Relaxed structures from a DFT study of N on O's site in LiTaO3 (R3c)

They can include metastable forms and reference structures, such as a clean host or a free molecule. Learned potentials proposed many of the starting structures, and made any amorphous part.

A periodic cell (Li16NO47Ta16, charge +1), relaxed in DD-RSH-CAM:
80
Lattice="5.1374 -8.8982 0 -5.1374 -8.8982 0 -5.1374 -2.9661 -9.201" pbc="T T T"
Li -5.199 -11.906 -9.18
Li -7.696 -7.411 -9.178
Ta -5.124 -14.847 -8.485
Ta -2.579 -10.567 -8.517
Ta -7.673 -10.372 -8.507
Ta -5.101 -5.963 -8.474
O -4.165 -19.576 -7.596
O -1.578 -11.86 -7.619
O -4.07 -16.118 -7.548
O -6.748 -15.223 -7.524
O -1.583 -15.079 -7.501
O -4.566 -13.318 -7.501
O -6.668 -11.675 -7.538
O -4.162 -10.597 -7.468
O -7.083 -8.864 -7.503
O -4.037 -7.263 -7.526
O -4.508 -4.404 -7.522
Li -4.85 -17.849 -6.956
Li -2.596 -13.407 -6.872
Li -7.685 -13.329 -6.934
Li -5.113 -8.9 -6.882
O -1.594 -9.341 -6.826
Ta -2.541 -16.297 -6.177
Ta -5.161 -11.85 -6.164
Ta -0.027 -11.863 -6.246
Ta -2.557 -7.381 -6.085
N -0.936 -10.093 -5.715
O -3.606 -17.59 -5.254
O -3.167 -14.769 -5.228
O -6.222 -13.134 -5.231
O -1.026 -13.126 -5.201
O -3.56 -12.115 -5.184
O -5.771 -10.322 -5.205
O -3.621 -8.663 -5.168
O -6.086 -7.631 -5.18
O -3.216 -5.873 -5.194
O -3.614 -3.13 -5.165
O -0.961 -7.458 -5.082
Li -0.037 -14.807 -4.554
Li -5.117 -14.738 -4.555
Li -2.666 -10.38 -4.597
Li 2.515 -10.351 -4.63
Ta -2.551 -13.337 -3.884
Ta -5.155 -8.894 -3.858
Ta -0.029 -8.83 -3.924
Ta -2.584 -4.444 -3.862
O 0.975 -10.167 -2.986
O -1.656 -17.997 -2.881
O -1.551 -14.637 -2.901
O -4.176 -13.592 -2.891
O 0.933 -13.575 -2.898
O -1.944 -11.803 -2.931
O -4.136 -10.193 -2.917
O -1.626 -9.135 -2.936
O -4.55 -7.375 -2.869
O 0.623 -7.366 -2.905
O -1.553 -5.677 -2.876
O -1.961 -2.895 -2.924
Li -2.557 -16.294 -2.358
Li -5.107 -11.87 -2.281
Li -0.009 -11.85 -2.296
Li -2.563 -7.405 -2.281
Ta 0.008 -14.825 -1.564
Ta -2.558 -10.362 -1.604
Ta 2.585 -10.425 -1.626
Ta 0.053 -5.932 -1.55
O -3.156 -8.83 -0.662
O -0.629 -13.297 -0.622
O -3.593 -11.655 -0.63
O 1.528 -11.662 -0.641
O -0.966 -10.625 -0.592
O 1.927 -8.866 -0.585
O -0.987 -7.234 -0.628
O -3.501 -6.14 -0.607
O -0.582 -4.414 -0.588
O -0.969 -1.75 -0.623
O -1.024 -16.07 -0.519
O 1.657 -6.146 -0.519
Li -2.576 -13.246 -0.143
Li -5.084 -8.912 -0.011

A periodic cell (Li16NO47Ta16, charge +3), relaxed in DD-RSH-CAM:
80
Lattice="5.1374 -8.8982 0 -5.1374 -8.8982 0 -5.1374 -2.9661 -9.201" pbc="T T T"
Li -2.635 -16.324 -9.15
Li -5.23 -11.931 -9.142
Ta -2.756 -10.378 -8.693
Ta -5.11 -14.844 -8.496
Ta -7.669 -10.369 -8.503
Ta -5.136 -5.993 -8.477
O -4.18 -19.538 -7.53
O -4.061 -16.12 -7.542
O -6.733 -15.258 -7.51
O -4.58 -13.323 -7.5
O -6.699 -11.695 -7.541
O -4.225 -10.595 -7.512
O -7.097 -8.864 -7.488
O -4.056 -7.24 -7.515
O -4.475 -4.416 -7.504
O -1.581 -15.055 -7.442
O -1.695 -11.588 -7.308
O -1.667 -9.363 -7.156
Li -4.924 -17.782 -7.02
Li -7.542 -13.428 -6.987
Li -5.134 -8.899 -6.851
Li -2.66 -13.385 -6.79
Ta 0.142 -11.978 -6.294
N -1.532 -10.535 -6.326
Ta -2.56 -16.312 -6.174
Ta -5.175 -11.839 -6.181
Ta -2.571 -7.39 -6.082
O -3.693 -17.636 -5.24
O -3.17 -14.789 -5.204
O -6.23 -13.155 -5.247
O -1 -13.043 -5.19
O -3.596 -12.163 -5.184
O -5.775 -10.335 -5.198
O -3.623 -8.701 -5.218
O -6.115 -7.661 -5.167
O -3.18 -5.898 -5.178
O -0.951 -7.669 -5.105
O -3.539 -3.115 -5.12
Li -5.12 -14.698 -4.722
Li -2.589 -19.214 -4.61
Li -2.767 -10.422 -4.644
Li -0.039 -14.832 -4.52
Ta -2.55 -13.325 -3.876
Ta -5.147 -8.893 -3.869
Ta -2.567 -4.419 -3.86
Ta 0.113 -8.701 -3.729
O -1.632 -18.034 -2.876
O -1.52 -14.62 -2.934
O -4.175 -13.562 -2.861
O 0.969 -13.584 -2.897
O -1.947 -11.795 -2.927
O -4.103 -10.18 -2.929
O 1.021 -10.168 -2.931
O -1.55 -9.143 -2.941
O -4.541 -7.377 -2.891
O -1.52 -5.731 -2.9
O -1.911 -2.932 -2.862
O 0.775 -7.316 -2.771
Li -2.397 -16.279 -2.446
Li -5.048 -11.816 -2.357
Li 0 -11.854 -2.316
Li -2.606 -7.439 -2.3
Ta 0.006 -14.821 -1.568
Ta -2.548 -10.367 -1.605
Ta 2.61 -10.441 -1.594
Ta -0.06 -5.838 -1.584
O -3.139 -8.809 -0.676
O -1.071 -16.116 -0.621
O -0.626 -13.308 -0.618
O 1.546 -11.678 -0.622
O -3.619 -11.625 -0.622
O -0.97 -10.64 -0.576
O 1.92 -8.875 -0.557
O -0.973 -7.191 -0.604
O -3.52 -6.157 -0.59
O -0.663 -4.37 -0.567
O 1.623 -6.019 -0.497
O -0.969 -1.676 -0.537
Li -5.071 -8.857 -0.249
Li -2.546 -13.156 -0.099
